Relaxed structures: LaIr2Ga2

In LaIr2Ga2, one Ga atom in 10 was replaced by Ge, Sn or Pb. All runs used one cell of 25 atoms, in which the atoms and the lattice relaxed.

LaIr2Ga2 (I4/mmm), relaxed in HISS:
{"group": "I4/mmm", "cell": {"a": 4.297, "c": 10.107}, "sites": [["Ga", "4e", 0, 0, 0.3681], ["Ir", "4d", 0, 0.5, 0.25], ["La", "2a", 0, 0, 0]]}

Ge substituting for Ga in LaIr2Ga2 (I4/mmm), 1 in 10, relaxed in r2SCAN:
{"group": "I4", "cell": {"a": 9.59, "c": 10.236}, "sites": [["Ga", "2a", 0, 0, 0.5682], ["Ga", "8c", 0.099, 0.701, 0.0714], ["Ga", "8c", 0.0993, 0.7001, 0.3294], ["Ge", "2a", 0, 0, 0.8311], ["Ir", "4b", 0, 0.5, 0.4504], ["Ir", "8c", 0.0998, 0.1989, 0.9481], ["Ir", "8c", 0.101, 0.2009, 0.4508], ["La", "2a", 0, 0, 0.2031], ["La", "8c", 0.0995, 0.7002, 0.6994]]}

Ge substituting for Ga in LaIr2Ga2 (I4/mmm), 1 in 10, relaxed in PBEsol:
{"group": "I4", "cell": {"a": 9.493, "c": 10.188}, "sites": [["Ga", "2a", 0, 0, 0.5716], ["Ga", "8c", 0.0989, 0.7004, 0.3266], ["Ga", "8c", 0.099, 0.7011, 0.074], ["Ge", "2a", 0, 0, 0.8289], ["Ir", "4b", 0, 0.5, 0.4504], ["Ir", "8c", 0.1, 0.1994, 0.9479], ["Ir", "8c", 0.1012, 0.2007, 0.4511], ["La", "2a", 0, 0, 0.2025], ["La", "8c", 0.0994, 0.7003, 0.6995]]}

Ge substituting for Ga in LaIr2Ga2 (I4/mmm), 1 in 10, relaxed in HSE06:
{"group": "I4", "cell": {"a": 9.587, "c": 10.216}, "sites": [["Ga", "2a", 0, 0, 0.5677], ["Ga", "8c", 0.0989, 0.7012, 0.0702], ["Ga", "8c", 0.0995, 0.7001, 0.3308], ["Ge", "2a", 0, 0, 0.8314], ["Ir", "4b", 0, 0.5, 0.4505], ["Ir", "8c", 0.0995, 0.1984, 0.9477], ["Ir", "8c", 0.1009, 0.2009, 0.451], ["La", "2a", 0, 0, 0.2037], ["La", "8c", 0.0995, 0.7004, 0.6994]]}

Sn substituting for Ga in LaIr2Ga2 (I4/mmm), 1 in 10, relaxed in r2SCAN:
{"group": "I4", "cell": {"a": 9.653, "c": 10.287}, "sites": [["Ga", "2a", 0, 0, 0.557], ["Ga", "8c", 0.0992, 0.6992, 0.3297], ["Ga", "8c", 0.1003, 0.6992, 0.0725], ["Ir", "4b", 0, 0.5, 0.4511], ["Ir", "8c", 0.1019, 0.2022, 0.4481], ["Ir", "8c", 0.1029, 0.2054, 0.9557], ["La", "2a", 0, 0, 0.2008], ["La", "8c", 0.1008, 0.6957, 0.6979], ["Sn", "2a", 0, 0, 0.8243]]}

Sn substituting for Ga in LaIr2Ga2 (I4/mmm), 1 in 10, relaxed in PBEsol:
{"group": "I4", "cell": {"a": 9.553, "c": 10.245}, "sites": [["Ga", "2a", 0, 0, 0.5592], ["Ga", "8c", 0.0993, 0.6992, 0.3269], ["Ga", "8c", 0.1004, 0.6991, 0.0753], ["Ir", "4b", 0, 0.5, 0.4511], ["Ir", "8c", 0.1019, 0.2025, 0.4479], ["Ir", "8c", 0.1028, 0.2055, 0.956], ["La", "2a", 0, 0, 0.2007], ["La", "8c", 0.1006, 0.6959, 0.6979], ["Sn", "2a", 0, 0, 0.8222]]}

Sn substituting for Ga in LaIr2Ga2 (I4/mmm), 1 in 10, relaxed in HSE06:
{"group": "I4", "cell": {"a": 9.649, "c": 10.266}, "sites": [["Ga", "2a", 0, 0, 0.5562], ["Ga", "8c", 0.0997, 0.699, 0.3313], ["Ga", "8c", 0.1, 0.6997, 0.0714], ["Ir", "4b", 0, 0.5, 0.4514], ["Ir", "8c", 0.1016, 0.2023, 0.4484], ["Ir", "8c", 0.1024, 0.2041, 0.955], ["La", "2a", 0, 0, 0.2017], ["La", "8c", 0.1008, 0.6958, 0.6978], ["Sn", "2a", 0, 0, 0.8233]]}

Pb substituting for Ga in LaIr2Ga2 (I4/mmm), 1 in 10, relaxed in r2SCAN:
{"group": "I4", "cell": {"a": 9.668, "c": 10.323}, "sites": [["Ga", "2a", 0, 0, 0.5469], ["Ga", "8c", 0.1004, 0.6986, 0.0741], ["Ga", "8c", 0.1005, 0.6978, 0.3305], ["Ir", "4b", 0, 0.5, 0.4521], ["Ir", "8c", 0.1024, 0.2044, 0.4464], ["Ir", "8c", 0.1035, 0.206, 0.9596], ["La", "2a", 0, 0, 0.202], ["La", "8c", 0.1018, 0.6939, 0.6971], ["Pb", "2a", 0, 0, 0.8165]]}

Pb substituting for Ga in LaIr2Ga2 (I4/mmm), 1 in 10, relaxed in PBEsol:
{"group": "I4", "cell": {"a": 9.568, "c": 10.28}, "sites": [["Ga", "2a", 0, 0, 0.5484], ["Ga", "8c", 0.1004, 0.6986, 0.077], ["Ga", "8c", 0.101, 0.6975, 0.3279], ["Ir", "4b", 0, 0.5, 0.4522], ["Ir", "8c", 0.1025, 0.2052, 0.4461], ["Ir", "8c", 0.1031, 0.2054, 0.9598], ["La", "2a", 0, 0, 0.2028], ["La", "8c", 0.1017, 0.6939, 0.6969], ["Pb", "2a", 0, 0, 0.8139]]}

Pb substituting for Ga in LaIr2Ga2 (I4/mmm), 1 in 10, relaxed in HSE06:
{"group": "I4", "cell": {"a": 9.665, "c": 10.298}, "sites": [["Ga", "2a", 0, 0, 0.5469], ["Ga", "8c", 0.1001, 0.6993, 0.0729], ["Ga", "8c", 0.101, 0.6976, 0.3321], ["Ir", "4b", 0, 0.5, 0.4525], ["Ir", "8c", 0.102, 0.2043, 0.4469], ["Ir", "8c", 0.1028, 0.2044, 0.9586], ["La", "2a", 0, 0, 0.2028], ["La", "8c", 0.1018, 0.6938, 0.697], ["Pb", "2a", 0, 0, 0.8154]]}

Pb substituting for Ga in LaIr2Ga2 (I4/mmm), 1 in 10, relaxed in HISS:
{"group": "I4", "cell": {"a": 9.652, "c": 10.247}, "sites": [["Ga", "2a", 0, 0, 0.5466], ["Ga", "8c", 0.1001, 0.6994, 0.0717], ["Ga", "8c", 0.1011, 0.6977, 0.3333], ["Ir", "4b", 0, 0.5, 0.4525], ["Ir", "8c", 0.1017, 0.204, 0.4473], ["Ir", "8c", 0.1026, 0.204, 0.9581], ["La", "2a", 0, 0, 0.2027], ["La", "8c", 0.1019, 0.6938, 0.6973], ["Pb", "2a", 0, 0, 0.8151]]}
